Crystal record: ErScO2 (R-3m)

ErScO2 was derived from LuScO2 (R-3m) by replacing Lu by Er.

Method
PBEsol: plane-wave DFT (our DFT code), gave the structure
HSE06: hybrid DFT (our DFT code), relaxed for itself

Computing times, on virtual CPUs of a shared AMD EPYC server
Method | k-points | One run
PBEsol (our DFT code) | 12×12×12 | 90 s on 1 CPU
r2SCAN (our DFT code) | 12×12×12 | 2.2 min on 1 CPU
MS-B86bl (VASP) | 12×12×12 | not given
HSE06 (our DFT code) | 11×11×11 | 4.2 min on 16 CPUs
One run is the wall time to compute the 4-atom cell from scratch, at fixed geometry with those k-points, plus any analysis of its bands, orbitals and charges, which differs between methods.

PBEsol: Without U the 4f levels lie too near the Fermi level. HSE06: An open 4f shell can settle in one of several states, which need not be the lowest. HSE06 tends to make a metal's bands too wide and its moments too large, so a GGA is often nearer to measurement. The density of states is a broadened average over interpolated bands, and can be 20% or more from the value at the Fermi level itself. The spins were started parallel, and another order may lie lower.

Structure
data_ErScO2
_symmetry_space_group_name_H-M 'R-3m'
_symmetry_Int_Tables_number 166
_cell_length_a 3.504
_cell_length_b 3.504
_cell_length_c 18.303
_cell_angle_alpha 90
_cell_angle_beta 90
_cell_angle_gamma 120
loop_
_atom_site_label
_atom_site_fract_x
_atom_site_fract_y
_atom_site_fract_z
O1 0 0 0.3921
Sc1 0 0 0.5
Er1 0 0 0

Properties
Property | PBEsol | HSE06
Formation energy (eV/atom) | −2.895 | n/a
Spin moment per atom (μB) | 0.68 | 0.68
Volume per atom (Å³) | 16.22 | 16.79
Density of states at E_F (states/eV per atom) | 1.87 | 0.81

It has no band gap in PBEsol, and the states at the Fermi level are mainly Er f. It has none in HSE06 either. All-electron WC in the program FLEUR disagrees on the density of states at E_F, giving 3.18 states/eV per atom.

Stability
At 0 K, the machine-learned potential SevenNet-l3i5 finds it unstable, with imaginary vibration in a supercell of 32 atoms (down to 62i cm⁻¹).